Relaxed structures: Ga2S3

Films of Ga2S3 were cut with (100) or (110) faces. Each has the bulk's composition, and bare surfaces. The in-plane lattice was held at the bulk's, and all atoms relaxed.

Ga2S3 (Imm2), relaxed in LDA (GPAW):
{"group": "Imm2", "cell": {"a": 3.627, "b": 10.91, "c": 5.202}, "sites": [["Ga", "4d", 0, 0.3409, 0.9916], ["S", "2b", 0, 0.5, 0.7279], ["S", "4d", 0, 0.1577, 0.7695]]}

The (100) surface of Ga2S3 (Imm2), 12.6 Å film, relaxed in LDA (GPAW):
35
Lattice="10.9097 0 0 0 5.2008 0 0 0 23.8376" pbc="T T F"
S 5.455 3.288 5.545
S 1.871 3.948 6.338
S 9.039 3.948 6.338
Ga 3.7 2.854 6.79
Ga 7.209 2.854 6.79
S 0 1.425 8.15
Ga 1.698 0.007 8.185
Ga 9.212 0.007 8.185
S 3.744 1.182 8.33
S 7.166 1.182 8.33
S 5.455 3.998 9.888
Ga 3.692 2.648 10.122
Ga 7.218 2.648 10.122
S 1.728 3.838 10.097
S 9.182 3.838 10.097
Ga 1.731 0.06 11.919
Ga 9.178 0.06 11.919
S 3.756 1.211 11.919
S 7.154 1.211 11.919
S 0 1.44 11.919
Ga 3.692 2.648 13.716
Ga 7.218 2.648 13.716
S 1.728 3.838 13.741
S 9.182 3.838 13.741
S 5.455 3.998 13.95
S 3.744 1.182 15.508
S 7.166 1.182 15.508
Ga 1.698 0.007 15.652
Ga 9.212 0.007 15.652
S 0 1.425 15.688
Ga 3.7 2.854 17.048
Ga 7.209 2.854 17.048
S 1.871 3.948 17.5
S 9.039 3.948 17.5
S 5.455 3.288 18.293

The (110) surface of Ga2S3 (Imm2), 13.7 Å film, relaxed in LDA (GPAW):
20
Lattice="5.2008 0 0 -2.6004 5.7485 0 0 0 25.6214" pbc="T T F"
S 3.822 1.284 6.423
S -1.246 4.847 7.305
Ga 2.923 2.949 7.515
Ga -0.039 0.648 8.094
S 1.157 2.511 8.903
S 1.201 5.724 9.886
Ga 2.603 1.821 10.584
S -1.213 3.502 11.018
Ga 2.617 5.144 11.608
S 1.177 1.266 12.307
S 1.177 4.515 13.314
Ga 2.617 0.637 14.014
S 3.988 2.279 14.603
Ga 2.603 3.96 15.038
S 1.201 0.057 15.735
S 1.157 3.27 16.718
Ga -0.039 5.133 17.528
Ga 2.923 2.832 18.106
S 3.955 0.934 18.317
S -1.379 4.497 19.199
